Relaxed structures: GaAs

In GaAs, one Ga atom in 32 was replaced by Li, Cu or Te. All runs used one cell of 64 atoms, in which the atoms and the lattice relaxed.

Li substituting for Ga in GaAs (Pa-3), 1 in 32, relaxed in r2SCAN (our DFT code):
{"group": "R3", "cell": {"a": 19.756, "c": 11.941}, "sites": [["As", "3a", 0, 0, 0.3796], ["As", "3a", 0, 0, 0.6175], ["As", "9b", 0.0004, 0.5009, 0.6409], ["As", "9b", 0.009, 0.13, 0.8743], ["As", "9b", 0.0114, 0.6304, 0.8807], ["As", "9b", 0.0362, 0.2137, 0.2124], ["As", "9b", 0.0448, 0.3418, 0.4524], ["As", "9b", 0.0474, 0.8445, 0.4534], ["As", "9b", 0.1305, 0.1168, 0.1205], ["As", "9b", 0.1549, 0.7023, 0.4544], ["As", "9b", 0.1672, 0.3346, 0.6923], ["As", "9b", 0.1769, 0.4631, 0.2163], ["Ga", "3a", 0, 0, 0.1627], ["Ga", "9b", 0.0219, 0.6356, 0.386], ["Ga", "9b", 0.0219, 0.1383, 0.3869], ["Ga", "9b", 0.0318, 0.2227, 0.7234], ["Ga", "9b", 0.0544, 0.3559, 0.9465], ["Ga", "9b", 0.0547, 0.8602, 0.9469], ["Ga", "9b", 0.137, 0.1144, 0.6162], ["Ga", "9b", 0.1449, 0.6978, 0.9476], ["Ga", "9b", 0.166, 0.3335, 0.4904], ["Ga", "9b", 0.1666, 0.3335, 0.1762], ["Ga", "9b", 0.1868, 0.4699, 0.7131], ["Li", "3a", 0, 0, 0.8475]]}

Li substituting for Ga in GaAs (Pa-3), 1 in 32, relaxed in PBEsol (our DFT code):
{"group": "R3", "cell": {"a": 19.635, "c": 11.886}, "sites": [["As", "3a", 0, 0, 0.375], ["As", "3a", 0, 0, 0.6458], ["As", "9b", 0.001, 0.5015, 0.6371], ["As", "9b", 0.0059, 0.1284, 0.8715], ["As", "9b", 0.0095, 0.6293, 0.8794], ["As", "9b", 0.0373, 0.2127, 0.2112], ["As", "9b", 0.0436, 0.339, 0.453], ["As", "9b", 0.0458, 0.8429, 0.4544], ["As", "9b", 0.1297, 0.1173, 0.1193], ["As", "9b", 0.1573, 0.7039, 0.4544], ["As", "9b", 0.167, 0.3343, 0.695], ["As", "9b", 0.1754, 0.4627, 0.2143], ["Ga", "3a", 0, 0, 0.1653], ["Ga", "9b", 0.0007, 0.5, 0.1573], ["Ga", "9b", 0.0223, 0.1371, 0.3863], ["Ga", "9b", 0.0227, 0.6361, 0.3861], ["Ga", "9b", 0.031, 0.2232, 0.7221], ["Ga", "9b", 0.0545, 0.8613, 0.9451], ["Ga", "9b", 0.0551, 0.3563, 0.9454], ["Ga", "9b", 0.135, 0.1121, 0.6162], ["Ga", "9b", 0.1447, 0.6976, 0.9459], ["Ga", "9b", 0.1667, 0.3337, 0.1748], ["Ga", "9b", 0.1864, 0.4696, 0.7129], ["Li", "3a", 0, 0, 0.8688]]}

Li substituting for Ga in GaAs (Pa-3), 1 in 32, relaxed in HSE06 (VASP):
{"group": "R3", "cell": {"a": 19.77, "c": 11.905}, "sites": [["As", "3a", 0, 0, 0.3955], ["As", "3a", 0, 0, 0.6031], ["As", "9b", 0.0008, 0.5011, 0.6392], ["As", "9b", 0.0078, 0.1288, 0.8733], ["As", "9b", 0.0105, 0.6294, 0.8797], ["As", "9b", 0.0365, 0.213, 0.211], ["As", "9b", 0.0442, 0.341, 0.4529], ["As", "9b", 0.0481, 0.8435, 0.4544], ["As", "9b", 0.1309, 0.1176, 0.1226], ["As", "9b", 0.1555, 0.7027, 0.4558], ["As", "9b", 0.167, 0.8323, 0.6946], ["As", "9b", 0.176, 0.4622, 0.2163], ["Ga", "3a", 0, 0, 0.1472], ["Ga", "9b", 0.0001, 0.4995, 0.8414], ["Ga", "9b", 0.0233, 0.6365, 0.3867], ["Ga", "9b", 0.0234, 0.1404, 0.3879], ["Ga", "9b", 0.0314, 0.2237, 0.7244], ["Ga", "9b", 0.0554, 0.3574, 0.9459], ["Ga", "9b", 0.056, 0.8623, 0.9462], ["Ga", "9b", 0.1396, 0.1154, 0.6152], ["Ga", "9b", 0.1424, 0.6971, 0.9497], ["Ga", "9b", 0.1657, 0.3343, 0.4927], ["Ga", "9b", 0.1884, 0.4703, 0.7131], ["Li", "3a", 0, 0, 0.8449]]}

Cu substituting for Ga in GaAs (Pa-3), 1 in 32, relaxed in r2SCAN (our DFT code):
{"group": "R3", "cell": {"a": 19.69, "c": 11.967}, "sites": [["As", "3a", 0, 0, 0.3637], ["As", "3a", 0, 0, 0.6509], ["As", "9b", 0.0007, 0.5005, 0.6412], ["As", "9b", 0.0094, 0.1262, 0.8756], ["As", "9b", 0.0116, 0.6306, 0.8807], ["As", "9b", 0.0362, 0.2138, 0.2128], ["As", "9b", 0.0467, 0.3438, 0.4522], ["As", "9b", 0.0469, 0.8449, 0.4532], ["As", "9b", 0.1308, 0.118, 0.1191], ["As", "9b", 0.1552, 0.703, 0.4533], ["As", "9b", 0.1666, 0.3338, 0.6925], ["As", "9b", 0.1779, 0.4642, 0.2148], ["Cu", "3a", 0, 0, 0.8503], ["Ga", "3a", 0, 0, 0.1571], ["Ga", "9b", 0.0008, 0.5003, 0.1573], ["Ga", "9b", 0.0216, 0.1362, 0.3857], ["Ga", "9b", 0.0217, 0.6356, 0.3859], ["Ga", "9b", 0.0312, 0.2195, 0.722], ["Ga", "9b", 0.0532, 0.3553, 0.9467], ["Ga", "9b", 0.0534, 0.8583, 0.946], ["Ga", "9b", 0.135, 0.1132, 0.6162], ["Ga", "9b", 0.1456, 0.6983, 0.9471], ["Ga", "9b", 0.1666, 0.3334, 0.1763], ["Ga", "9b", 0.1874, 0.4699, 0.714]]}

Cu substituting for Ga in GaAs (Pa-3), 1 in 32, relaxed in PBEsol (our DFT code):
{"group": "R3", "cell": {"a": 19.592, "c": 11.909}, "sites": [["As", "3a", 0, 0, 0.3669], ["As", "3a", 0, 0, 0.6506], ["As", "9b", 0.0012, 0.5007, 0.639], ["As", "9b", 0.007, 0.1241, 0.874], ["As", "9b", 0.0098, 0.6297, 0.88], ["As", "9b", 0.0368, 0.2131, 0.2119], ["As", "9b", 0.046, 0.8433, 0.4537], ["As", "9b", 0.0461, 0.3422, 0.4531], ["As", "9b", 0.1302, 0.1185, 0.1198], ["As", "9b", 0.1572, 0.7038, 0.4544], ["As", "9b", 0.1665, 0.3337, 0.6949], ["As", "9b", 0.1763, 0.4634, 0.214], ["Cu", "3a", 0, 0, 0.8511], ["Ga", "3a", 0, 0, 0.158], ["Ga", "9b", 0.0009, 0.5006, 0.1575], ["Ga", "9b", 0.0217, 0.1363, 0.3855], ["Ga", "9b", 0.0222, 0.6358, 0.3862], ["Ga", "9b", 0.0309, 0.2194, 0.7221], ["Ga", "9b", 0.0533, 0.3554, 0.9467], ["Ga", "9b", 0.0537, 0.8593, 0.946], ["Ga", "9b", 0.135, 0.1131, 0.6157], ["Ga", "9b", 0.1452, 0.6983, 0.9466], ["Ga", "9b", 0.1667, 0.3334, 0.1763], ["Ga", "9b", 0.1873, 0.4699, 0.7136]]}

Cu substituting for Ga in GaAs (Pa-3), 1 in 32, relaxed in HSE06 (our DFT code):
{"group": "R3", "cell": {"a": 19.726, "c": 11.875}, "sites": [["As", "3a", 0, 0, 0.3805], ["As", "3a", 0, 0, 0.6364], ["As", "9b", 0.0008, 0.5011, 0.6366], ["As", "9b", 0.0078, 0.126, 0.8719], ["As", "9b", 0.0097, 0.6289, 0.8792], ["As", "9b", 0.0376, 0.2132, 0.2104], ["As", "9b", 0.0447, 0.341, 0.4527], ["As", "9b", 0.0465, 0.8425, 0.4549], ["As", "9b", 0.1292, 0.1179, 0.1216], ["As", "9b", 0.1567, 0.7043, 0.4553], ["As", "9b", 0.1672, 0.8327, 0.6975], ["As", "9b", 0.1763, 0.4629, 0.214], ["Cu", "3a", 0, 0, 0.8435], ["Ga", "3a", 0, 0, 0.1657], ["Ga", "9b", 0.0004, 0.4991, 0.161], ["Ga", "9b", 0.0245, 0.6372, 0.3871], ["Ga", "9b", 0.0248, 0.1389, 0.3875], ["Ga", "9b", 0.0304, 0.2223, 0.7238], ["Ga", "9b", 0.0549, 0.8621, 0.9451], ["Ga", "9b", 0.0558, 0.3585, 0.9448], ["Ga", "9b", 0.1372, 0.1126, 0.6159], ["Ga", "9b", 0.1424, 0.6968, 0.946], ["Ga", "9b", 0.1664, 0.3337, 0.1724], ["Ga", "9b", 0.1906, 0.4722, 0.7135]]}

Te substituting for Ga in GaAs (Pa-3), 1 in 32, relaxed in r2SCAN (our DFT code):
{"group": "R3", "cell": {"a": 19.865, "c": 12.012}, "sites": [["As", "3a", 0, 0, 0.3662], ["As", "3a", 0, 0, 0.652], ["As", "9b", 0.0123, 0.6304, 0.8805], ["As", "9b", 0.0136, 0.1453, 0.8768], ["As", "9b", 0.0367, 0.2142, 0.2136], ["As", "9b", 0.0447, 0.3418, 0.4523], ["As", "9b", 0.0482, 0.846, 0.4532], ["As", "9b", 0.1304, 0.1173, 0.118], ["As", "9b", 0.1543, 0.7023, 0.454], ["As", "9b", 0.1663, 0.8318, 0.689], ["As", "9b", 0.1666, 0.8317, 0.9746], ["As", "9b", 0.1794, 0.4639, 0.2131], ["Ga", "3a", 0, 0, 0.1618], ["Ga", "9b", 0.0217, 0.1362, 0.3857], ["Ga", "9b", 0.0219, 0.6366, 0.3853], ["Ga", "9b", 0.0319, 0.2267, 0.7102], ["Ga", "9b", 0.0539, 0.8548, 0.9482], ["Ga", "9b", 0.0551, 0.3564, 0.9462], ["Ga", "9b", 0.1376, 0.1155, 0.617], ["Ga", "9b", 0.145, 0.6965, 0.9471], ["Ga", "9b", 0.1662, 0.3335, 0.4882], ["Ga", "9b", 0.1664, 0.8331, 0.1754], ["Ga", "9b", 0.1867, 0.4674, 0.7198], ["Te", "3a", 0, 0, 0.8747]]}

Te substituting for Ga in GaAs (Pa-3), 1 in 32, relaxed in PBEsol (our DFT code):
{"group": "R3", "cell": {"a": 19.769, "c": 11.938}, "sites": [["As", "3a", 0, 0, 0.3747], ["As", "3a", 0, 0, 0.6487], ["As", "9b", 0.0105, 0.6295, 0.8797], ["As", "9b", 0.0112, 0.1441, 0.8747], ["As", "9b", 0.0377, 0.2136, 0.2123], ["As", "9b", 0.0437, 0.3396, 0.4541], ["As", "9b", 0.0474, 0.8442, 0.4541], ["As", "9b", 0.1291, 0.1175, 0.1195], ["As", "9b", 0.1566, 0.7032, 0.4553], ["As", "9b", 0.166, 0.8311, 0.6913], ["As", "9b", 0.1662, 0.8317, 0.9714], ["As", "9b", 0.1779, 0.4628, 0.2118], ["Ga", "3a", 0, 0, 0.1662], ["Ga", "9b", 0, 0.5003, 0.841], ["Ga", "9b", 0.0222, 0.1368, 0.3856], ["Ga", "9b", 0.023, 0.6373, 0.3859], ["Ga", "9b", 0.0319, 0.2281, 0.7093], ["Ga", "9b", 0.0545, 0.8565, 0.9481], ["Ga", "9b", 0.0556, 0.3568, 0.9462], ["Ga", "9b", 0.1372, 0.1147, 0.6166], ["Ga", "9b", 0.1444, 0.6962, 0.9467], ["Ga", "9b", 0.1665, 0.3337, 0.4882], ["Ga", "9b", 0.1872, 0.4679, 0.7197], ["Te", "3a", 0, 0, 0.8762]]}

Te substituting for Ga in GaAs (Pa-3), 1 in 32, relaxed in HSE06 (VASP):
{"group": "R3", "cell": {"a": 19.85, "c": 12.002}, "sites": [["As", "3a", 0, 0, 0.3669], ["As", "3a", 0, 0, 0.6524], ["As", "9b", 0.0117, 0.6301, 0.8802], ["As", "9b", 0.0125, 0.1439, 0.8758], ["As", "9b", 0.0371, 0.2141, 0.2133], ["As", "9b", 0.0444, 0.3413, 0.4526], ["As", "9b", 0.0479, 0.8454, 0.4538], ["As", "9b", 0.1301, 0.1177, 0.1183], ["As", "9b", 0.1549, 0.7028, 0.4547], ["As", "9b", 0.1663, 0.8317, 0.6903], ["As", "9b", 0.1665, 0.8317, 0.9736], ["As", "9b", 0.1791, 0.4638, 0.2126], ["Ga", "3a", 0, 0, 0.1617], ["Ga", "9b", 0.022, 0.1364, 0.3857], ["Ga", "9b", 0.0224, 0.6369, 0.3857], ["Ga", "9b", 0.0318, 0.2271, 0.7099], ["Ga", "9b", 0.0544, 0.8556, 0.9478], ["Ga", "9b", 0.0554, 0.3567, 0.946], ["Ga", "9b", 0.1379, 0.1153, 0.6174], ["Ga", "9b", 0.1446, 0.6963, 0.9471], ["Ga", "9b", 0.166, 0.3334, 0.4892], ["Ga", "9b", 0.1665, 0.833, 0.1745], ["Ga", "9b", 0.1871, 0.4678, 0.7199], ["Te", "3a", 0, 0, 0.8739]]}
